Crystal record: Sc3Cu2Sn3 (P-62m)

This crystal was derived from Sc3Ir2Sn3 (P-62m) by replacing Ir by Cu.

Method
We optimised the atoms and lattice with plane-wave r2SCAN in our DFT code, keeping the symmetry. We then ran the hybrid HSE06 (our DFT code) on the result. For comparison we relaxed it with PBEsol (our DFT code) and the machine-learned potential PET-OMat-S.

Computing times, on virtual CPUs of a shared AMD EPYC server
Method | k-points | One run
r2SCAN (our DFT code) | 6×6×12 | 73 s on 1 CPU
r2SCAN (VASP) | 6×6×12 | not given
PBEsol (our DFT code) | 6×6×12 | 52 s on 1 CPU
HSE06 (our DFT code) | 5×5×10 | 2 min on 6 CPUs
PET-OMat-S | n/a | under 1 s on 1 CPU
One run is the wall time to compute the 8-atom cell from scratch, at fixed geometry with those k-points, plus any analysis of its bands, orbitals and charges, which differs between methods.

A machine-learned potential finds that this structure, once disturbed, distorts and gains at least 8 meV per atom. HSE06 tends to make a metal's bands too wide and its moments too large, so a GGA is often nearer to measurement. The density of states is a broadened average over interpolated bands, and can be 20% or more from the value at the Fermi level itself.

Structure
The crystal is hexagonal, P-62m (No. 189), with a = 7.388 Å, c = 3.417 Å. Its sites are Sc 3f (0, 0.3757, 0); Sn 3g (0, 0.7219, 1/2); Cu 2d (1/3, 2/3, 1/2).

Properties
Property | r2SCAN | HSE06 | PBEsol | PET-OMat-S
Formation energy (eV/atom) | −0.499 | n/a | −0.525 | −0.479
Volume per atom (Å³) | 20.19 | n/a | 19.41 | 20.26
Bulk modulus (GPa) | n/a | n/a | 77 | 73
Density of states at E_F (states/eV per atom) | 0.64 | 0.54 | 0.66 | n/a
Shear modulus (GPa) | n/a | n/a | 48 | 39
Debye temperature from elasticity (K) | n/a | n/a | 331 | 302
Highest phonon at Γ (cm⁻¹) | n/a | n/a | 218 | 209

It has no band gap in r2SCAN. It has none in HSE06 either.

Stability
At 0 K, PBEsol finds no imaginary vibration at the zone centre, though PET-OMat-S finds it unstable, with imaginary vibration in a supercell of 32 atoms (down to 69i cm⁻¹).